Tetragonal Rh2AgZn3 from first principles

The starting structure is a calculated one from the Alexandria database (agm003437439).

How was it computed?
Our DFT code relaxed the cell in r2SCAN, with our DFT code's soft PAW datasets, plane waves to 500 eV, Gaussian smearing of 0.1 eV. A copy was also relaxed with the hybrid HSE06 (our DFT code).

Computing times, on virtual CPUs of a shared AMD EPYC server
Method | k-points | One run
r2SCAN (our DFT code) | 12×12×4 | 50 s on 1 CPU
r2SCAN+SOC (VASP) | 12×12×4 | not given
MS2 (VASP) | 12×12×4 | not given
HSE06 (our DFT code) | 10×10×3 | 69 s on 4 CPUs
PBEsol+DMFT (w2dynamics) | 14×14×4 | not given
One run is the wall time to compute the 6-atom cell from scratch, at fixed geometry with those k-points, plus any analysis of its bands, orbitals and charges, which differs between methods. DMFT's k-points and times are for primitive cells, which can have fewer atoms, and one run covers its bands and all the iterations of its loop.

The plasma energy is the unscreened one, from the bands' slopes on the Fermi surface, which was sampled on a fine grid of its own, and not on the k-mesh. It is not the plasmon's energy, which is shifted by transitions between bands. Among metals that have been measured, Drude fits to optical data mostly come within 10% of such values for simple and noble metals. They are up to about 40% lower for transition metals and their compounds, and lower still for strongly correlated ones. The mean over directions is a root mean square. The resistivity is only the part that phonons cause in a perfect, ordered crystal, by the Boltzmann equation with harmonic phonons and no thermal expansion. In tests, half of 74 compounds measured 1.1 to 2 times r2SCAN's value, or 1.2 to 2.1 times PBEsol's, in part from their defects. A quarter measured more, carbides often several times as much, and a few about a third less than was computed. The mean over directions is the inverse of the mean conductivity, and is near a polycrystal's value. HSE06 tends to make a metal's bands too wide and its moments too large, so a GGA is often nearer to measurement.

Where are the atoms?
The crystal is tetragonal (P4/mmm). Its primitive cell in POSCAR format:
Rh2AgZn3
1.0
3.063 0 0
0 3.063 0
0 0 8.9483
Zn Rh Ag
3 2 1
Direct
0.5 0.5 0.5
0.5 0.5 0.1865
0.5 0.5 0.8135
0 0 0.3356
0 0 0.6644
0 0 0

What does the calculation predict?
Property | r2SCAN | HSE06
Formation energy (eV/atom) | −0.349 | −0.440
Volume per atom (Å³) | 13.99 | 14.24
Resistivity from phonons at 300 K (mean over directions), in μΩ cm | 6.0 | n/a
Drude plasma energy (mean over directions), in eV | 5.34 | n/a

It has no band gap in r2SCAN. It has none in HSE06 either. Dynamical mean-field theory (PBEsol+DMFT in w2dynamics; U = 4.5 eV and J = 0.67 eV on Rh d) describes the paramagnet at 600 K. Such results depend on U and J. The paramagnet is a Fermi liquid. It has a mass enhancement of 1.1 and no large unscreened d moment.

What is known of its stability?
At 0 K, r2SCAN finds no imaginary vibration in a supercell of 192 atoms.